Relaxed structures: Pd3Cu

One point defect at a time was put into Pd3Cu: Cu vacancy; Pd vacancy (site 1 of 2); Pd vacancy (site 2 of 2). The perfect cell has 32 atoms. Its lattice was held, and the atoms relaxed.

A neutral Cu vacancy in Pd3Cu (I4/mmm), 32-atom cell, relaxed in PBEsol:
{"group": "P4/mmm", "cell": {"a": 7.58, "c": 7.708}, "sites": [["Cu", "1c", 0.5, 0.5, 0], ["Cu", "2f", 0, 0.5, 0], ["Cu", "4k", 0.2495, 0.2495, 0.5], ["Pd", "1b", 0, 0, 0.5], ["Pd", "1d", 0.5, 0.5, 0.5], ["Pd", "2e", 0, 0.5, 0.5], ["Pd", "4j", 0.2487, 0.2487, 0], ["Pd", "8s", 0, 0.2481, 0.2476], ["Pd", "8t", 0.2491, 0.5, 0.2494]]}

A neutral Pd vacancy (site 2 of 2) in Pd3Cu (I4/mmm), 32-atom cell, relaxed in PBEsol:
{"group": "P4/mmm", "cell": {"a": 7.58, "c": 7.708}, "sites": [["Cu", "1a", 0, 0, 0], ["Cu", "1c", 0.5, 0.5, 0], ["Cu", "2f", 0, 0.5, 0], ["Cu", "4k", 0.2494, 0.2494, 0.5], ["Pd", "1d", 0.5, 0.5, 0.5], ["Pd", "2e", 0, 0.5, 0.5], ["Pd", "4j", 0.2471, 0.2471, 0], ["Pd", "8s", 0, 0.2455, 0.2562], ["Pd", "8t", 0.2485, 0.5, 0.2495]]}
